Relaxed structures: CuInO2

A uniaxial stress strained CuInO2 along [11-20]. Positive strain is tensile. The atoms and the rest of the lattice relaxed, so that the only stress is the imposed one.

CuInO2 (R-3m), relaxed in PBEsol+D3 (SIESTA):
{"group": "R-3m", "cell": {"a": 3.293, "c": 17.383}, "sites": [["Cu", "3a", 0, 0, 0], ["In", "3b", 0, 0, 0.5], ["O", "6c", 0, 0, 0.1051]]}

CuInO2 (R-3m), -1.5% uniaxial strain along [11-20], relaxed in HSE06 (our DFT code):
{"group": "C2/m", "cell": {"a": 5.76, "b": 3.261, "c": 6.108, "beta": 108.33}, "sites": [["Cu", "2a", 0, 0, 0], ["In", "2d", 0, 0.5, 0.5], ["O", "4i", 0.1065, 0, 0.3171]]}

CuInO2 (R-3m), -1.5% uniaxial strain along [11-20], relaxed in PBEsol (our DFT code):
{"group": "C2/m", "cell": {"a": 5.756, "b": 3.259, "c": 6.082, "beta": 108.36}, "sites": [["Cu", "2a", 0, 0, 0], ["In", "2d", 0, 0.5, 0.5], ["O", "4i", 0.1064, 0, 0.3153]]}

CuInO2 (R-3m), -1.5% uniaxial strain along [11-20], relaxed in r2SCAN (our DFT code):
{"group": "C2/m", "cell": {"a": 5.754, "b": 3.258, "c": 6.101, "beta": 108.32}, "sites": [["Cu", "2a", 0, 0, 0], ["In", "2d", 0, 0.5, 0.5], ["O", "4i", 0.1064, 0, 0.3159]]}

CuInO2 (R-3m), -1.5% uniaxial strain along [11-20], relaxed in AM05 (VASP):
{"group": "C2/m", "cell": {"a": 5.771, "b": 3.267, "c": 6.101, "beta": 108.36}, "sites": [["Cu", "2a", 0, 0, 0], ["In", "2d", 0, 0.5, 0.5], ["O", "4i", 0.1064, 0, 0.3155]]}

CuInO2 (R-3m), -1.5% uniaxial strain along [11-20], relaxed in HISS (our DFT code):
{"group": "C2/m", "cell": {"a": 5.719, "b": 3.238, "c": 6.085, "beta": 108.3}, "sites": [["Cu", "2a", 0, 0, 0], ["In", "2d", 0, 0.5, 0.5], ["O", "4i", 0.1065, 0, 0.3174]]}

CuInO2 (R-3m), -0.75% uniaxial strain along [11-20], relaxed in HSE06 (our DFT code):
{"group": "C2/m", "cell": {"a": 5.747, "b": 3.285, "c": 6.098, "beta": 108.31}, "sites": [["Cu", "2a", 0, 0, 0], ["In", "2d", 0, 0.5, 0.5], ["O", "4i", 0.1063, 0, 0.3176]]}

CuInO2 (R-3m), -0.75% uniaxial strain along [11-20], relaxed in PBEsol (our DFT code):
{"group": "C2/m", "cell": {"a": 5.744, "b": 3.284, "c": 6.072, "beta": 108.37}, "sites": [["Cu", "2a", 0, 0, 0], ["In", "2d", 0, 0.5, 0.5], ["O", "4i", 0.1059, 0, 0.3157]]}

CuInO2 (R-3m), -0.75% uniaxial strain along [11-20], relaxed in r2SCAN (our DFT code):
{"group": "C2/m", "cell": {"a": 5.741, "b": 3.282, "c": 6.091, "beta": 108.31}, "sites": [["Cu", "2a", 0, 0, 0], ["In", "2d", 0, 0.5, 0.5], ["O", "4i", 0.106, 0, 0.3164]]}

CuInO2 (R-3m), -0.75% uniaxial strain along [11-20], relaxed in AM05 (VASP):
{"group": "C2/m", "cell": {"a": 5.757, "b": 3.292, "c": 6.091, "beta": 108.34}, "sites": [["Cu", "2a", 0, 0, 0], ["In", "2d", 0, 0.5, 0.5], ["O", "4i", 0.1059, 0, 0.316]]}

CuInO2 (R-3m), -0.75% uniaxial strain along [11-20], relaxed in HISS (our DFT code):
{"group": "C2/m", "cell": {"a": 5.706, "b": 3.263, "c": 6.075, "beta": 108.27}, "sites": [["Cu", "2a", 0, 0, 0], ["In", "2d", 0, 0.5, 0.5], ["O", "4i", 0.1062, 0, 0.3178]]}

CuInO2 (R-3m), +0.75% uniaxial strain along [11-20], relaxed in HSE06 (our DFT code):
{"group": "C2/m", "cell": {"a": 5.72, "b": 3.335, "c": 6.078, "beta": 108.29}, "sites": [["Cu", "2a", 0, 0, 0], ["In", "2d", 0, 0.5, 0.5], ["O", "4i", 0.1058, 0, 0.3184]]}

CuInO2 (R-3m), +0.75% uniaxial strain along [11-20], relaxed in PBEsol (our DFT code):
{"group": "C2/m", "cell": {"a": 5.718, "b": 3.334, "c": 6.052, "beta": 108.38}, "sites": [["Cu", "2a", 0, 0, 0], ["In", "2d", 0, 0.5, 0.5], ["O", "4i", 0.105, 0, 0.3166]]}

CuInO2 (R-3m), +0.75% uniaxial strain along [11-20], relaxed in r2SCAN (our DFT code):
{"group": "C2/m", "cell": {"a": 5.716, "b": 3.332, "c": 6.07, "beta": 108.3}, "sites": [["Cu", "2a", 0, 0, 0], ["In", "2d", 0, 0.5, 0.5], ["O", "4i", 0.1053, 0, 0.3173]]}

CuInO2 (R-3m), +0.75% uniaxial strain along [11-20], relaxed in AM05 (VASP):
{"group": "C2/m", "cell": {"a": 5.732, "b": 3.341, "c": 6.071, "beta": 108.36}, "sites": [["Cu", "2a", 0, 0, 0], ["In", "2d", 0, 0.5, 0.5], ["O", "4i", 0.1051, 0, 0.3169]]}

CuInO2 (R-3m), +0.75% uniaxial strain along [11-20], relaxed in HISS (our DFT code):
{"group": "C2/m", "cell": {"a": 5.68, "b": 3.312, "c": 6.055, "beta": 108.2}, "sites": [["Cu", "2a", 0, 0, 0], ["In", "2d", 0, 0.5, 0.5], ["O", "4i", 0.1059, 0, 0.3186]]}

CuInO2 (R-3m), +1.5% uniaxial strain along [11-20], relaxed in HSE06 (our DFT code):
{"group": "C2/m", "cell": {"a": 5.707, "b": 3.36, "c": 6.069, "beta": 108.28}, "sites": [["Cu", "2a", 0, 0, 0], ["In", "2d", 0, 0.5, 0.5], ["O", "4i", 0.1056, 0, 0.3188]]}

CuInO2 (R-3m), +1.5% uniaxial strain along [11-20], relaxed in PBEsol (our DFT code):
{"group": "C2/m", "cell": {"a": 5.705, "b": 3.358, "c": 6.042, "beta": 108.39}, "sites": [["Cu", "2a", 0, 0, 0], ["In", "2d", 0, 0.5, 0.5], ["O", "4i", 0.1045, 0, 0.3171]]}

CuInO2 (R-3m), +1.5% uniaxial strain along [11-20], relaxed in r2SCAN (our DFT code):
{"group": "C2/m", "cell": {"a": 5.703, "b": 3.357, "c": 6.06, "beta": 108.29}, "sites": [["Cu", "2a", 0, 0, 0], ["In", "2d", 0, 0.5, 0.5], ["O", "4i", 0.1049, 0, 0.3177]]}

CuInO2 (R-3m), +1.5% uniaxial strain along [11-20], relaxed in AM05 (VASP):
{"group": "C2/m", "cell": {"a": 5.719, "b": 3.366, "c": 6.061, "beta": 108.38}, "sites": [["Cu", "2a", 0, 0, 0], ["In", "2d", 0, 0.5, 0.5], ["O", "4i", 0.1047, 0, 0.3173]]}

CuInO2 (R-3m), +1.5% uniaxial strain along [11-20], relaxed in HISS (our DFT code):
{"group": "C2/m", "cell": {"a": 5.667, "b": 3.336, "c": 6.045, "beta": 108.17}, "sites": [["Cu", "2a", 0, 0, 0], ["In", "2d", 0, 0.5, 0.5], ["O", "4i", 0.1058, 0, 0.319]]}

CuInO2 (R-3m), +1.5% uniaxial strain along [11-20], relaxed in PBEsol+D3 (SIESTA):
{"group": "C2/m", "cell": {"a": 5.678, "b": 3.342, "c": 6.082, "beta": 108.27}, "sites": [["Cu", "2a", 0, 0, 0], ["In", "2d", 0, 0.5, 0.5], ["O", "4i", 0.1036, 0, 0.316]]}

CuInO2 (R-3m), +1.5% uniaxial strain along [11-20], other dimensions held, relaxed in HSE06 (our DFT code):
{"group": "C2/m", "cell": {"a": 5.733, "b": 3.36, "c": 6.088, "beta": 108.29}, "sites": [["Cu", "2a", 0, 0, 0], ["In", "2d", 0, 0.5, 0.5], ["O", "4i", 0.1058, 0, 0.3188]]}

CuInO2 (R-3m), +1.5% uniaxial strain along [11-20], other dimensions held, relaxed in PBEsol (our DFT code):
{"group": "C2/m", "cell": {"a": 5.731, "b": 3.358, "c": 6.062, "beta": 108.37}, "sites": [["Cu", "2a", 0, 0, 0], ["In", "2d", 0, 0.5, 0.5], ["O", "4i", 0.1049, 0, 0.317]]}

CuInO2 (R-3m), +1.5% uniaxial strain along [11-20], other dimensions held, relaxed in r2SCAN (our DFT code):
{"group": "C2/m", "cell": {"a": 5.728, "b": 3.357, "c": 6.08, "beta": 108.3}, "sites": [["Cu", "2a", 0, 0, 0], ["In", "2d", 0, 0.5, 0.5], ["O", "4i", 0.1052, 0, 0.3176]]}

CuInO2 (R-3m), +1.5% uniaxial strain along [11-20], other dimensions held, relaxed in AM05 (VASP):
{"group": "C2/m", "cell": {"a": 5.744, "b": 3.366, "c": 6.081, "beta": 108.35}, "sites": [["Cu", "2a", 0, 0, 0], ["In", "2d", 0, 0.5, 0.5], ["O", "4i", 0.1051, 0, 0.3172]]}

CuInO2 (R-3m), +1.5% uniaxial strain along [11-20], other dimensions held, relaxed in HISS (our DFT code):
{"group": "C2/m", "cell": {"a": 5.694, "b": 3.336, "c": 6.064, "beta": 108.24}, "sites": [["Cu", "2a", 0, 0, 0], ["In", "2d", 0, 0.5, 0.5], ["O", "4i", 0.1059, 0, 0.3191]]}
